Tetragonal CaMg3Au4 from first principles

The starting structure is a calculated one from the Alexandria database (agm005952738).

How was it computed?
r2SCAN: meta-GGA DFT (our DFT code), gave the structure
PBEsol: plane-wave DFT (our DFT code), relaxed for itself
PET-MAD-S 1.6: machine-learned potential, relaxed for itself
BEEF-vdW: plane-wave DFT (VASP), relaxed for itself

Computing times, on virtual CPUs of a shared AMD EPYC server
Method | k-points | One run
r2SCAN (our DFT code) | 8×8×6 | 63 s on 1 CPU
r2SCAN (VASP) | 8×8×6 | not given
PBEsol (our DFT code) | 8×8×6 | 34 s on 1 CPU
BEEF-vdW (VASP) | 8×8×6 | not given
r2SCAN+D3(BJ)+SOC (our DFT code) | 8×8×6 | 78 s on 2 CPUs
HSE06 (our DFT code) | 7×7×5 | 39 s on 6 CPUs
HISS+SOC (our DFT code) | 7×7×5 | 1.7 min on 16 CPUs
PET-MAD-S 1.6 | n/a | under 1 s on 1 CPU
One run is the wall time to compute the 8-atom cell from scratch, at fixed geometry with those k-points, plus any analysis of its bands, orbitals and charges, which differs between methods.

BEEF-vdW is a GGA with nonlocal correlation for dispersion forces, fitted with surface chemistry in mind. The density of states is a broadened average over interpolated bands, and can be 20% or more from the value at the Fermi level itself.

What does the calculation predict?
Property | r2SCAN | PBEsol | PET-MAD-S 1.6 | BEEF-vdW
Formation energy (eV/atom) | −0.635 | −0.613 | −0.629 | −0.610
Volume per atom (Å³) | 19.10 | 18.75 | 19.21 | 20.23
Bulk modulus (GPa) | n/a | 79 | 70 | n/a
Density of states at E_F (states/eV per atom) | 0.31 | 0.33 | n/a | 0.34
Highest phonon at Γ (cm⁻¹) | n/a | 265 | 262 | n/a

It has no band gap in r2SCAN. It has none in HSE06 or HISS+SOC either.

What is known of its stability?
At 0 K, PBEsol finds an imaginary vibration in a supercell of 144 atoms, which may only come from too few k-points, though the hybrid HSE06 in our DFT code finds no imaginary vibration at the zone centre.

Where are the atoms?
The crystal is tetragonal (P4/mmm). Its primitive cell in extended XYZ format, in Å:
8
Lattice="4.7278 0 0 0 4.7278 0 0 0 6.8347" pbc="T T T"
Mg 0 0 3.417
Mg 2.364 2.364 0
Mg 2.364 2.364 3.417
Ca 0 0 0
Au 0 2.364 1.862
Au 0 2.364 4.972
Au 2.364 0 1.862
Au 2.364 0 4.972